Relaxed structures from a DFT study of Mo on Al's site in AlF3 (R-3c)

They can include metastable forms and reference structures, such as a clean host or a free molecule. Learned potentials proposed many of the starting structures, and made any amorphous part.

A periodic cell (Al15F48Mo, net moment 3 μB), relaxed in DD-RSH-CAM:
64
Lattice="-4.884 -8.4593 0 -9.768 0 0 -4.884 -2.8198 -8.323" pbc="T T T"
Al -7.326 -7.05 -8.322
Al -9.768 -2.82 -8.322
F -14.406 -9.879 -7.273
F -11.095 -8.051 -7.34
F -16.006 -7.966 -7.272
F -13.549 -7.536 -7.276
F -7.018 -5.583 -7.34
F -11.195 -3.288 -7.344
F -8.674 -7.409 -7.213
F -11.849 -5.705 -7.211
F -8.785 -3.808 -7.211
F -9.253 -9.764 -7.148
F -13.596 -4.024 -7.148
F -6.455 -3.134 -7.149
Al -14.652 -8.46 -6.241
Al -9.759 -8.406 -6.197
Al -12.166 -4.265 -6.197
Al -7.379 -4.25 -6.196
F -10.864 -9.442 -5.251
F -5.928 -4.691 -5.252
F -12.509 -2.788 -5.253
F -15.758 -9.373 -5.207
F -13.306 -8.963 -5.21
F -14.887 -7.044 -5.21
F -10.156 -7.021 -5.194
F -8.377 -5.287 -5.192
F -10.768 -4.612 -5.194
F -8.428 -8.822 -5.081
F -13.193 -5.206 -5.079
F -7.681 -2.89 -5.08
Al -9.768 -5.641 -4.16
Al -4.884 -5.641 -4.16
Al -7.326 -1.411 -4.161
Al -2.442 -1.411 -4.16
F -11.854 -8.391 -3.241
F -6.344 -6.074 -3.243
F -11.107 -2.459 -3.24
F -7.027 -8.492 -3.069
F -8.767 -6.669 -3.127
F -13.608 -6.59 -3.07
F -11.159 -5.995 -3.129
F -9.379 -4.26 -3.127
F -4.649 -4.237 -3.112
F -6.23 -2.318 -3.111
F -3.778 -1.908 -3.115
F -8.671 -1.839 -3.07
Al -12.158 -7.031 -2.125
Al -7.369 -7.015 -2.124
Al -9.776 -2.875 -2.124
Al -4.884 -2.82 -2.08
F -13.08 -8.147 -1.172
F -5.939 -7.255 -1.174
F -10.282 -1.517 -1.173
F -10.751 -7.473 -1.111
F -7.689 -5.575 -1.111
F -10.862 -3.871 -1.108
F -8.341 -7.993 -0.978
F -12.517 -5.697 -0.981
F -5.987 -3.744 -1.045
F -3.53 -3.314 -1.049
F -8.442 -3.228 -0.981
F -5.13 -1.401 -1.048
Mo -4.888 -8.454 -0.003
Al -7.326 -4.231 0.001

A periodic cell (Al15F48Mo, charge -1, net moment 2 μB), relaxed in DD-RSH-CAM:
64
Lattice="-4.884 -8.4593 0 -9.768 0 0 -4.884 -2.8198 -8.323" pbc="T T T"
Mo -4.89 -2.816 -8.313
F -11.088 -8.055 -7.352
F -7.016 -5.578 -7.351
F -11.2 -3.282 -7.353
F -14.403 -9.882 -7.268
F -16.004 -7.962 -7.267
F -13.543 -7.536 -7.271
F -8.673 -7.375 -7.21
F -11.818 -5.72 -7.208
F -8.826 -3.833 -7.204
F -9.151 -9.726 -7.104
F -13.605 -4.107 -7.092
F -6.561 -3.057 -7.099
Al -14.649 -8.46 -6.246
Al -9.746 -8.425 -6.211
Al -12.181 -4.266 -6.207
Al -7.37 -4.229 -6.21
F -10.864 -9.454 -5.26
F -5.916 -4.688 -5.26
F -12.512 -2.781 -5.255
F -15.76 -9.365 -5.215
F -13.309 -8.97 -5.217
F -14.877 -7.044 -5.216
F -10.156 -7.024 -5.203
F -8.371 -5.29 -5.2
F -10.764 -4.608 -5.203
F -8.431 -8.79 -5.034
F -13.159 -5.22 -5.031
F -7.712 -2.914 -5.021
Al -14.65 -5.639 -4.163
Al -9.765 -5.64 -4.163
Al -12.208 -1.41 -4.163
Al -7.323 -1.41 -4.163
F -11.821 -8.366 -3.304
F -6.372 -6.059 -3.294
F -11.1 -2.488 -3.292
F -7.019 -8.498 -3.07
F -8.767 -6.671 -3.123
F -13.616 -6.592 -3.065
F -11.16 -5.99 -3.126
F -9.375 -4.256 -3.123
F -4.654 -4.235 -3.109
F -6.223 -2.309 -3.107
F -3.771 -1.914 -3.11
F -8.667 -1.824 -3.065
Al -12.161 -7.05 -2.116
Al -7.35 -7.013 -2.118
Al -9.785 -2.855 -2.116
Al -4.882 -2.819 -2.08
F -12.971 -8.223 -1.227
F -5.925 -7.172 -1.235
F -10.378 -1.552 -1.223
F -10.707 -7.448 -1.122
F -7.713 -5.559 -1.118
F -10.859 -3.904 -1.116
F -5.989 -3.743 -1.055
F -3.528 -3.317 -1.058
F -5.129 -1.397 -1.058
F -8.332 -7.997 -0.974
F -12.515 -5.702 -0.975
F -8.444 -3.224 -0.973
Al -12.208 -4.23 -0.001
Al -7.324 -4.23 -0.001
Al -4.881 0 -0.001
